Relaxed structures: CdGa4P4Se

A uniaxial stress strained CdGa4P4Se along [0001]. Positive strain is tensile. Indices refer to the conventional cell of the ordered crystal (R3m). The atoms and the rest of the lattice relaxed, so that the only stress is the imposed one.

CdGa4P4Se (R3m), relaxed in r2SCAN+SOC:
{"group": "R3m", "cell": {"a": 3.905, "c": 49.147}, "sites": [["Cd", "3a", 0, 0, 0.9977], ["Ga", "3a", 0, 0, 0.2012], ["Ga", "3a", 0, 0, 0.4073], ["Ga", "3a", 0, 0, 0.5982], ["Ga", "3a", 0, 0, 0.8041], ["P", "3a", 0, 0, 0.1529], ["P", "3a", 0, 0, 0.5499], ["P", "3a", 0, 0, 0.7557], ["P", "3a", 0, 0, 0.947], ["Se", "3a", 0, 0, 0.3581]]}

CdGa4P4Se (R3m), -1% uniaxial strain along [0001], relaxed in r2SCAN:
{"group": "R3m", "cell": {"a": 3.914, "c": 48.66}, "sites": [["Cd", "3a", 0, 0, 0.0022], ["Ga", "3a", 0, 0, 0.1958], ["Ga", "3a", 0, 0, 0.4017], ["Ga", "3a", 0, 0, 0.5926], ["Ga", "3a", 0, 0, 0.7987], ["P", "3a", 0, 0, 0.0531], ["P", "3a", 0, 0, 0.2444], ["P", "3a", 0, 0, 0.4502], ["P", "3a", 0, 0, 0.8473], ["Se", "3a", 0, 0, 0.642]]}

CdGa4P4Se (R3m), -1% uniaxial strain along [0001], relaxed in PBEsol:
{"group": "R3m", "cell": {"a": 3.904, "c": 48.434}, "sites": [["Cd", "3a", 0, 0, 0.0021], ["Ga", "3a", 0, 0, 0.1958], ["Ga", "3a", 0, 0, 0.4015], ["Ga", "3a", 0, 0, 0.5927], ["Ga", "3a", 0, 0, 0.7986], ["P", "3a", 0, 0, 0.0529], ["P", "3a", 0, 0, 0.2445], ["P", "3a", 0, 0, 0.4501], ["P", "3a", 0, 0, 0.8473], ["Se", "3a", 0, 0, 0.6424]]}

CdGa4P4Se (R3m), -1% uniaxial strain along [0001], relaxed in r2SCAN+SOC:
{"group": "R3m", "cell": {"a": 3.914, "c": 48.655}, "sites": [["Cd", "3a", 0, 0, 0.9978], ["Ga", "3a", 0, 0, 0.2013], ["Ga", "3a", 0, 0, 0.4074], ["Ga", "3a", 0, 0, 0.5983], ["Ga", "3a", 0, 0, 0.8042], ["P", "3a", 0, 0, 0.1527], ["P", "3a", 0, 0, 0.5498], ["P", "3a", 0, 0, 0.7556], ["P", "3a", 0, 0, 0.9469], ["Se", "3a", 0, 0, 0.358]]}

CdGa4P4Se (R3m), -0.5% uniaxial strain along [0001], relaxed in r2SCAN:
{"group": "R3m", "cell": {"a": 3.91, "c": 48.906}, "sites": [["Cd", "3a", 0, 0, 0.0023], ["Ga", "3a", 0, 0, 0.1959], ["Ga", "3a", 0, 0, 0.4017], ["Ga", "3a", 0, 0, 0.5926], ["Ga", "3a", 0, 0, 0.7988], ["P", "3a", 0, 0, 0.0531], ["P", "3a", 0, 0, 0.2443], ["P", "3a", 0, 0, 0.4502], ["P", "3a", 0, 0, 0.8472], ["Se", "3a", 0, 0, 0.6419]]}

CdGa4P4Se (R3m), -0.5% uniaxial strain along [0001], relaxed in PBEsol:
{"group": "R3m", "cell": {"a": 3.899, "c": 48.679}, "sites": [["Cd", "3a", 0, 0, 0.0022], ["Ga", "3a", 0, 0, 0.1959], ["Ga", "3a", 0, 0, 0.4015], ["Ga", "3a", 0, 0, 0.5928], ["Ga", "3a", 0, 0, 0.7987], ["P", "3a", 0, 0, 0.0529], ["P", "3a", 0, 0, 0.2445], ["P", "3a", 0, 0, 0.4501], ["P", "3a", 0, 0, 0.8472], ["Se", "3a", 0, 0, 0.6423]]}

CdGa4P4Se (R3m), -0.5% uniaxial strain along [0001], relaxed in r2SCAN+SOC:
{"group": "R3m", "cell": {"a": 3.909, "c": 48.901}, "sites": [["Cd", "3a", 0, 0, 0.0023], ["Ga", "3a", 0, 0, 0.1959], ["Ga", "3a", 0, 0, 0.4017], ["Ga", "3a", 0, 0, 0.5926], ["Ga", "3a", 0, 0, 0.7988], ["P", "3a", 0, 0, 0.0531], ["P", "3a", 0, 0, 0.2443], ["P", "3a", 0, 0, 0.4502], ["P", "3a", 0, 0, 0.8472], ["Se", "3a", 0, 0, 0.6419]]}

CdGa4P4Se (R3m), +0.5% uniaxial strain along [0001], relaxed in r2SCAN:
{"group": "R3m", "cell": {"a": 3.902, "c": 49.398}, "sites": [["Cd", "3a", 0, 0, 0.0024], ["Ga", "3a", 0, 0, 0.196], ["Ga", "3a", 0, 0, 0.4019], ["Ga", "3a", 0, 0, 0.5927], ["Ga", "3a", 0, 0, 0.7989], ["P", "3a", 0, 0, 0.053], ["P", "3a", 0, 0, 0.2442], ["P", "3a", 0, 0, 0.4501], ["P", "3a", 0, 0, 0.8471], ["Se", "3a", 0, 0, 0.6418]]}

CdGa4P4Se (R3m), +0.5% uniaxial strain along [0001], relaxed in PBEsol:
{"group": "R3m", "cell": {"a": 3.891, "c": 49.168}, "sites": [["Cd", "3a", 0, 0, 0.0023], ["Ga", "3a", 0, 0, 0.196], ["Ga", "3a", 0, 0, 0.4017], ["Ga", "3a", 0, 0, 0.5929], ["Ga", "3a", 0, 0, 0.7988], ["P", "3a", 0, 0, 0.0528], ["P", "3a", 0, 0, 0.2443], ["P", "3a", 0, 0, 0.45], ["P", "3a", 0, 0, 0.8471], ["Se", "3a", 0, 0, 0.6422]]}

CdGa4P4Se (R3m), +0.5% uniaxial strain along [0001], relaxed in r2SCAN+SOC:
{"group": "R3m", "cell": {"a": 3.901, "c": 49.392}, "sites": [["Cd", "3a", 0, 0, 0.9976], ["Ga", "3a", 0, 0, 0.2011], ["Ga", "3a", 0, 0, 0.4073], ["Ga", "3a", 0, 0, 0.5981], ["Ga", "3a", 0, 0, 0.804], ["P", "3a", 0, 0, 0.1529], ["P", "3a", 0, 0, 0.5499], ["P", "3a", 0, 0, 0.7558], ["P", "3a", 0, 0, 0.947], ["Se", "3a", 0, 0, 0.3582]]}

CdGa4P4Se (R3m), +1% uniaxial strain along [0001], relaxed in r2SCAN:
{"group": "R3m", "cell": {"a": 3.898, "c": 49.643}, "sites": [["Cd", "3a", 0, 0, 0.0024], ["Ga", "3a", 0, 0, 0.196], ["Ga", "3a", 0, 0, 0.4019], ["Ga", "3a", 0, 0, 0.5928], ["Ga", "3a", 0, 0, 0.799], ["P", "3a", 0, 0, 0.053], ["P", "3a", 0, 0, 0.2441], ["P", "3a", 0, 0, 0.45], ["P", "3a", 0, 0, 0.8471], ["Se", "3a", 0, 0, 0.6417]]}

CdGa4P4Se (R3m), +1% uniaxial strain along [0001], relaxed in PBEsol:
{"group": "R3m", "cell": {"a": 3.886, "c": 49.413}, "sites": [["Cd", "3a", 0, 0, 0.9976], ["Ga", "3a", 0, 0, 0.2011], ["Ga", "3a", 0, 0, 0.4071], ["Ga", "3a", 0, 0, 0.5983], ["Ga", "3a", 0, 0, 0.804], ["P", "3a", 0, 0, 0.153], ["P", "3a", 0, 0, 0.5501], ["P", "3a", 0, 0, 0.7557], ["P", "3a", 0, 0, 0.9473], ["Se", "3a", 0, 0, 0.3579]]}

CdGa4P4Se (R3m), +1% uniaxial strain along [0001], relaxed in r2SCAN+SOC:
{"group": "R3m", "cell": {"a": 3.898, "c": 49.638}, "sites": [["Cd", "3a", 0, 0, 0.9976], ["Ga", "3a", 0, 0, 0.201], ["Ga", "3a", 0, 0, 0.4072], ["Ga", "3a", 0, 0, 0.5981], ["Ga", "3a", 0, 0, 0.804], ["P", "3a", 0, 0, 0.1529], ["P", "3a", 0, 0, 0.55], ["P", "3a", 0, 0, 0.7559], ["P", "3a", 0, 0, 0.9471], ["Se", "3a", 0, 0, 0.3583]]}

CdGa4P4Se (R3m), +1% uniaxial strain along [0001], other dimensions held, relaxed in r2SCAN:
{"group": "R3m", "cell": {"a": 3.906, "c": 49.643}, "sites": [["Cd", "3a", 0, 0, 0.9976], ["Ga", "3a", 0, 0, 0.2011], ["Ga", "3a", 0, 0, 0.4073], ["Ga", "3a", 0, 0, 0.5981], ["Ga", "3a", 0, 0, 0.804], ["P", "3a", 0, 0, 0.1529], ["P", "3a", 0, 0, 0.5499], ["P", "3a", 0, 0, 0.7558], ["P", "3a", 0, 0, 0.947], ["Se", "3a", 0, 0, 0.3583]]}

CdGa4P4Se (R3m), +1% uniaxial strain along [0001], other dimensions held, relaxed in PBEsol:
{"group": "R3m", "cell": {"a": 3.895, "c": 49.413}, "sites": [["Cd", "3a", 0, 0, 0.9977], ["Ga", "3a", 0, 0, 0.2012], ["Ga", "3a", 0, 0, 0.4071], ["Ga", "3a", 0, 0, 0.5983], ["Ga", "3a", 0, 0, 0.804], ["P", "3a", 0, 0, 0.1529], ["P", "3a", 0, 0, 0.5501], ["P", "3a", 0, 0, 0.7557], ["P", "3a", 0, 0, 0.9473], ["Se", "3a", 0, 0, 0.3579]]}

CdGa4P4Se (R3m), +1% uniaxial strain along [0001], other dimensions held, relaxed in r2SCAN+SOC:
{"group": "R3m", "cell": {"a": 3.905, "c": 49.638}, "sites": [["Cd", "3a", 0, 0, 0.9976], ["Ga", "3a", 0, 0, 0.2011], ["Ga", "3a", 0, 0, 0.4072], ["Ga", "3a", 0, 0, 0.5981], ["Ga", "3a", 0, 0, 0.804], ["P", "3a", 0, 0, 0.1529], ["P", "3a", 0, 0, 0.55], ["P", "3a", 0, 0, 0.7558], ["P", "3a", 0, 0, 0.947], ["Se", "3a", 0, 0, 0.3582]]}
